Relaxed structures: Mg6SeTe5

Biaxial strain was applied to Mg6SeTe5 in the (10-10) plane. Positive strain is tensile. Indices refer to the conventional cell of the ordered crystal (R3). On the hexagonal axes of the simpler crystal in which Se and Te aren't told apart, (10-10) is of the type {11-20}. The atoms and the rest of the lattice relaxed, so that the only stress is the imposed one.

Mg6SeTe5 (R3), relaxed in HSE06 (our DFT code):
{"group": "R3", "cell": {"a": 7.823, "c": 22.011}, "sites": [["Mg", "3a", 0, 0, 0.3364], ["Mg", "3a", 0, 0, 0.6641], ["Mg", "3a", 0, 0, 0.9939], ["Mg", "9b", 0.0037, 0.6865, 0.8359], ["Se", "3a", 0, 0, 0.8749], ["Te", "3a", 0, 0, 0.2095], ["Te", "3a", 0, 0, 0.538], ["Te", "9b", 0.0055, 0.6711, 0.7085]]}

Mg6SeTe5 (R3), relaxed in BEEF-vdW (VASP):
{"group": "R3", "cell": {"a": 7.898, "c": 22.301}, "sites": [["Mg", "3a", 0, 0, 0.3361], ["Mg", "3a", 0, 0, 0.6642], ["Mg", "3a", 0, 0, 0.9939], ["Mg", "9b", 0.0036, 0.6865, 0.8357], ["Se", "3a", 0, 0, 0.8751], ["Te", "3a", 0, 0, 0.2096], ["Te", "3a", 0, 0, 0.5383], ["Te", "9b", 0.0053, 0.671, 0.7086]]}

Mg6SeTe5 (R3), relaxed in PBE0 (our DFT code):
{"group": "R3", "cell": {"a": 7.821, "c": 22.009}, "sites": [["Mg", "3a", 0, 0, 0.3365], ["Mg", "3a", 0, 0, 0.6641], ["Mg", "3a", 0, 0, 0.9938], ["Mg", "9b", 0.0038, 0.6866, 0.8359], ["Se", "3a", 0, 0, 0.875], ["Te", "3a", 0, 0, 0.2096], ["Te", "3a", 0, 0, 0.5379], ["Te", "9b", 0.0056, 0.6711, 0.7085]]}

Mg6SeTe5 (R3), +1% biaxial strain in the (10-10) plane, relaxed in HSE06 (our DFT code):
12
Lattice="-3.9505 7.4107 2.2371 3.9505 7.4107 2.2371 0 7.4106 -4.4736" pbc="T T T"
Mg -1.265 11.068 -2.369
Te -1.365 13.886 -2.265
Mg -0.002 0.143 -0.001
Se 0.018 2.775 0
Mg -0.001 7.469 0.001
Te 0.022 10.259 0.001
Te 2.65 13.885 -0.008
Mg -0.001 14.762 0
Te 0.022 17.569 -0.001
Mg 2.728 11.069 0.108
Mg -1.457 11.066 2.261
Te -1.351 13.885 2.274

Mg6SeTe5 (R3), +1% biaxial strain in the (10-10) plane, relaxed in PBEsol (our DFT code):
12
Lattice="-3.9375 7.3751 2.2276 3.9375 7.3751 2.2276 0 7.375 -4.4547" pbc="T T T"
Mg -1.262 11.013 -2.363
Te -1.366 13.818 -2.259
Mg -0.003 0.145 -0.001
Se 0.021 2.762 0
Mg -0.002 7.444 0.001
Te 0.025 10.225 0.002
Te 2.643 13.818 -0.008
Mg -0.002 14.679 0.001
Te 0.026 17.476 -0.001
Mg 2.726 11.014 0.107
Mg -1.453 11.01 2.256
Te -1.352 13.816 2.268

Mg6SeTe5 (R3), +1% biaxial strain in the (10-10) plane, relaxed in r2SCAN (our DFT code):
12
Lattice="-3.9496 7.4198 2.2366 3.9496 7.4198 2.2365 0 7.4197 -4.4726" pbc="T T T"
Mg -1.263 11.083 -2.369
Te -1.365 13.901 -2.265
Mg -0.002 0.146 -0.001
Se 0.018 2.778 0
Mg -0.001 7.478 0.001
Te 0.022 10.269 0.001
Te 2.65 13.901 -0.008
Mg -0.001 14.782 0.001
Te 0.022 17.589 -0.001
Mg 2.728 11.083 0.109
Mg -1.459 11.08 2.261
Te -1.351 13.9 2.274

Mg6SeTe5 (R3), +1% biaxial strain in the (10-10) plane, relaxed in BEEF-vdW (VASP):
12
Lattice="-3.9883 7.5077 2.2591 3.9883 7.5077 2.2591 0 7.5079 -4.5191" pbc="T T T"
Mg -1.276 11.217 -2.393
Te -1.376 14.066 -2.289
Mg -0.002 0.144 0
Se 0.018 2.808 0.001
Mg -0.001 7.568 0
Te 0.022 10.388 0.001
Te 2.675 14.065 -0.008
Mg -0.001 14.96 -0.001
Te 0.022 17.797 -0.002
Mg 2.755 11.217 0.109
Mg -1.471 11.214 2.284
Te -1.364 14.065 2.295

Mg6SeTe5 (R3), +2% biaxial strain in the (10-10) plane, relaxed in HSE06 (our DFT code):
12
Lattice="-3.9896 7.4842 2.2176 3.9896 7.4842 2.2177 0 7.4839 -4.4342" pbc="T T T"
Mg -1.275 11.185 -2.346
Te -1.396 14.018 -2.244
Mg -0.002 0.149 -0.001
Se 0.034 2.799 0.001
Mg 0 7.544 0.002
Te 0.041 10.348 0.002
Te 2.657 14.018 -0.008
Mg 0 14.917 0.001
Te 0.041 17.738 -0.002
Mg 2.755 11.186 0.106
Mg -1.471 11.181 2.241
Te -1.382 14.016 2.254

Mg6SeTe5 (R3), +2% biaxial strain in the (10-10) plane, relaxed in PBEsol (our DFT code):
12
Lattice="-3.9765 7.4482 2.2065 3.9765 7.4482 2.2064 0 7.4479 -4.412" pbc="T T T"
Mg -1.271 11.131 -2.338
Te -1.4 13.949 -2.236
Mg -0.004 0.152 -0.002
Se 0.039 2.785 0.001
Mg -0.003 7.518 0.002
Te 0.046 10.312 0.003
Te 2.647 13.949 -0.009
Mg -0.003 14.835 0.001
Te 0.047 17.645 -0.003
Mg 2.753 11.131 0.105
Mg -1.466 11.126 2.234
Te -1.385 13.947 2.246

Mg6SeTe5 (R3), +2% biaxial strain in the (10-10) plane, relaxed in r2SCAN (our DFT code):
12
Lattice="-3.9887 7.4933 2.2174 3.9887 7.4933 2.2174 0 7.493 -4.4338" pbc="T T T"
Mg -1.274 11.2 -2.347
Te -1.397 14.035 -2.244
Mg -0.002 0.153 -0.001
Se 0.034 2.802 0.001
Mg 0 7.554 0.002
Te 0.041 10.359 0.002
Te 2.657 14.034 -0.008
Mg 0 14.937 0.001
Te 0.041 17.758 -0.001
Mg 2.755 11.201 0.108
Mg -1.472 11.195 2.241
Te -1.382 14.032 2.254

Mg6SeTe5 (R3), +2% biaxial strain in the (10-10) plane, relaxed in BEEF-vdW (VASP):
12
Lattice="-4.0278 7.5819 2.2401 4.0278 7.5819 2.2401 0 7.5825 -4.4825" pbc="T T T"
Mg -1.287 11.335 -2.372
Te -1.408 14.201 -2.272
Mg -0.002 0.15 -0.001
Se 0.034 2.833 0.001
Mg -0.001 7.646 -0.002
Te 0.04 10.48 0.001
Te 2.682 14.199 -0.01
Mg -0.002 15.116 -0.003
Te 0.04 17.968 -0.004
Mg 2.783 11.334 0.107
Mg -1.484 11.33 2.264
Te -1.395 14.199 2.274

Mg6SeTe5 (R3), +3% biaxial strain in the (10-10) plane, relaxed in HSE06 (our DFT code):
12
Lattice="-4.0287 7.5576 2.2001 4.0287 7.5576 2.2001 0 7.5571 -4.3987" pbc="T T T"
Mg -1.287 11.301 -2.325
Te -1.425 14.152 -2.224
Mg -0.002 0.154 -0.002
Se 0.047 2.823 0.001
Mg 0.001 7.619 0.003
Te 0.057 10.439 0.003
Te 2.667 14.151 -0.008
Mg 0.001 15.072 0.001
Te 0.057 17.908 -0.002
Mg 2.781 11.302 0.105
Mg -1.485 11.295 2.222
Te -1.411 14.149 2.235

Mg6SeTe5 (R3), +3% biaxial strain in the (10-10) plane, relaxed in PBEsol (our DFT code):
12
Lattice="-4.0155 7.5213 2.1874 4.0155 7.5213 2.1874 0 7.5208 -4.3733" pbc="T T T"
Mg -1.282 11.247 -2.315
Te -1.431 14.081 -2.214
Mg -0.004 0.159 -0.002
Se 0.053 2.808 0.001
Mg -0.002 7.592 0.003
Te 0.064 10.4 0.004
Te 2.655 14.08 -0.009
Mg -0.002 14.99 0.001
Te 0.065 17.815 -0.003
Mg 2.779 11.248 0.104
Mg -1.48 11.24 2.213
Te -1.415 14.078 2.226

Mg6SeTe5 (R3), +3% biaxial strain in the (10-10) plane, relaxed in r2SCAN (our DFT code):
12
Lattice="-4.0278 7.5669 2.2002 4.0278 7.5669 2.2002 0 7.5664 -4.3989" pbc="T T T"
Mg -1.286 11.316 -2.327
Te -1.426 14.169 -2.224
Mg -0.002 0.158 -0.002
Se 0.046 2.826 0.001
Mg 0.001 7.629 0.002
Te 0.057 10.45 0.003
Te 2.667 14.167 -0.008
Mg 0.001 15.091 0.001
Te 0.057 17.928 -0.002
Mg 2.781 11.317 0.106
Mg -1.487 11.309 2.222
Te -1.411 14.165 2.236

Mg6SeTe5 (R3), +3% biaxial strain in the (10-10) plane, relaxed in BEEF-vdW (VASP):
12
Lattice="-4.0672 7.656 2.2228 4.0673 7.656 2.2229 -0.0001 7.6572 -4.4495" pbc="T T T"
Mg -1.298 11.452 -2.352
Te -1.436 14.337 -2.256
Mg -0.003 0.154 -0.001
Se 0.047 2.857 0.002
Mg 0 7.722 -0.003
Te 0.056 10.573 0.002
Te 2.692 14.334 -0.012
Mg -0.002 15.271 -0.005
Te 0.056 18.141 -0.005
Mg 2.81 11.451 0.106
Mg -1.498 11.446 2.247
Te -1.424 14.334 2.255

Mg6SeTe5 (R3), +3% biaxial strain in the (10-10) plane, relaxed in PBE0 (our DFT code):
12
Lattice="-4.0278 7.5562 2.1993 4.0278 7.5562 2.1993 0 7.5558 -4.3972" pbc="T T T"
Mg -1.286 11.299 -2.325
Te -1.425 14.149 -2.224
Mg -0.002 0.155 -0.002
Se 0.047 2.822 0.001
Mg 0.001 7.618 0.002
Te 0.057 10.438 0.003
Te 2.666 14.148 -0.008
Mg 0.001 15.069 0.001
Te 0.057 17.904 -0.003
Mg 2.781 11.3 0.105
Mg -1.485 11.293 2.221
Te -1.411 14.146 2.234

Mg6SeTe5 (R3), +3% biaxial strain in the (10-10) plane, other dimensions held, relaxed in HSE06 (our DFT code):
12
Lattice="-4.0287 7.5574 2.2582 4.0287 7.5574 2.2582 0 7.5574 -4.5165" pbc="T T T"
Mg -1.287 11.291 -2.387
Te -1.395 14.161 -2.284
Mg -0.002 0.142 -0.001
Se 0.024 2.829 0
Mg 0 7.608 0.001
Te 0.029 10.444 0.001
Te 2.691 14.161 -0.007
Mg 0 15.068 0
Te 0.029 17.92 -0.002
Mg 2.778 11.292 0.108
Mg -1.483 11.289 2.279
Te -1.384 14.16 2.291

Mg6SeTe5 (R3), +3% biaxial strain in the (10-10) plane, other dimensions held, relaxed in PBEsol (our DFT code):
12
Lattice="-4.0155 7.5211 2.2508 4.0155 7.5211 2.2508 0 7.5211 -4.5016" pbc="T T T"
Mg -1.283 11.236 -2.382
Te -1.395 14.092 -2.279
Mg -0.002 0.144 -0.001
Se 0.026 2.815 0
Mg -0.001 7.579 0.001
Te 0.032 10.405 0.002
Te 2.683 14.092 -0.007
Mg -0.001 14.987 0
Te 0.032 17.83 -0.002
Mg 2.773 11.236 0.108
Mg -1.48 11.233 2.274
Te -1.383 14.091 2.286

Mg6SeTe5 (R3), +3% biaxial strain in the (10-10) plane, other dimensions held, relaxed in r2SCAN (our DFT code):
12
Lattice="-4.0278 7.5667 2.2577 4.0278 7.5667 2.2577 0 7.5667 -4.5154" pbc="T T T"
Mg -1.286 11.306 -2.388
Te -1.396 14.178 -2.284
Mg -0.001 0.146 -0.001
Se 0.024 2.832 0
Mg 0 7.619 0.001
Te 0.03 10.456 0.001
Te 2.691 14.177 -0.007
Mg 0 15.087 0
Te 0.03 17.94 -0.002
Mg 2.778 11.307 0.11
Mg -1.485 11.303 2.278
Te -1.384 14.176 2.291

Mg6SeTe5 (R3), +3% biaxial strain in the (10-10) plane, other dimensions held, relaxed in BEEF-vdW (VASP):
12
Lattice="-4.0672 7.6564 2.2798 4.0672 7.6564 2.2798 0 7.6564 -4.5597" pbc="T T T"
Mg -1.298 11.443 -2.41
Te -1.408 14.345 -2.306
Mg -0.002 0.143 -0.001
Se 0.025 2.864 0.001
Mg -0.001 7.71 -0.001
Te 0.03 10.576 0.001
Te 2.715 14.344 -0.006
Mg -0.002 15.269 0
Te 0.031 18.152 -0.001
Mg 2.806 11.443 0.11
Mg -1.497 11.439 2.301
Te -1.399 14.344 2.312
